SrSnF6 (R-3m)

SrSnF6 was built from SrGeF6 (R-3m) by replacing Ge by Sn.

We optimised the atoms and lattice with plane-wave HSE06 in our DFT code, keeping the symmetry. We then ran RPA@r2SCAN (VASP) on the result. For comparison we relaxed it with r2SCAN (our DFT code).

Computing times, on virtual CPUs of a shared AMD EPYC server
Method | k-points | One run
HSE06 (our DFT code) | 5×5×5 | 31 s on 2 CPUs
r2SCAN (our DFT code) | 5×5×5 | 14 s on 1 CPU
GLLB-SC (GPAW) | 5×5×5 | not given
TASK (VASP) | 5×5×5 | not given
RS-DDH (VASP) | 3×3×3 | not given
RPA@r2SCAN (VASP) | n/a | not given
HSE06+BSE (VASP) | 5×5×5 | not given
One run is the wall time to compute the 8-atom cell from scratch, at fixed geometry with those k-points, plus any analysis of its bands, orbitals and charges, which differs between methods. One run of RS-DDH (VASP) leaves out the run for its permittivity. The time of a method with +BSE in its name includes its semilocal bands and screening, but not the run whose gap it borrows. The RPA's time for a cell covers about twenty starts of its program, on the primitive cell and several k-meshes, which count as one run.

A machine-learned potential finds that this structure, once disturbed, distorts and gains at least 53 meV per atom. The RPA's numerical error is about 5 meV per atom in a crystal with a clear gap and 15 in one without, or at times three times that, so it doesn't resolve smaller differences.

The crystal is trigonal (R-3m). Its primitive cell in extended XYZ format, in Å:
8
Lattice="3.6565 2.1111 2.4316 -3.6565 2.1111 2.4316 0 -4.2222 2.4316" pbc="T T T"
F 1.33 -0.768 4.873
F -1.33 0.768 2.421
F 0 1.536 4.873
F 0 -1.536 2.421
F -1.33 -0.768 4.873
F 1.33 0.768 2.421
Sn 0 0 3.647
Sr 0 0 0

Band gap (eV): HSE06 gives 7.30, r2SCAN gives 5.81
Formation energy (eV/atom): HSE06 gives −3.151, r2SCAN gives −3.313, RPA@r2SCAN gives −3.228
Volume per atom (Å³): HSE06 gives 14.08, r2SCAN gives 13.74
Harmonic-mean electron mass (m_e): r2SCAN gives 0.592
Highest TO phonon at Γ (cm⁻¹): HSE06 gives 602, r2SCAN gives 601

In HSE06 the gap is direct. The hybrid RS-DDH in the program VASP disagrees on the band gap, giving 10.08 eV. TASK in the program VASP disagrees on the harmonic-mean electron mass, giving 0.791 m_e. Excitons were added by the Bethe-Salpeter equation (HSE06+BSE, in VASP), on PBEsol bands moved rigidly to the gap of HSE06. In tests, such excitons' binding energies lay up to 35% above those of published calculations. The ions are held still. In a polar crystal their screening weakens the real binding, at times severalfold if it is well under 1 eV. The equation's k-mesh and limited bands can put its refractive index 5% off, or 10% near the absorption edge. HSE06's gap is often 1 to 3 eV too narrow in a wide-gap crystal, and about 1 eV in a thin film, which puts the excitons too low by as much, and an index up to 15% too high. In HSE06+BSE, the lowest direct exciton's binding energy is 1.88 eV, the lowest bright exciton's energy is 6.10 eV and the mean refractive index at 589 nm is 1.56. The binding energy counts from the smallest direct gap, and that exciton is dark or weak.

At 0 K, HSE06 finds it unstable, with imaginary vibration at the zone centre (down to 46i cm⁻¹).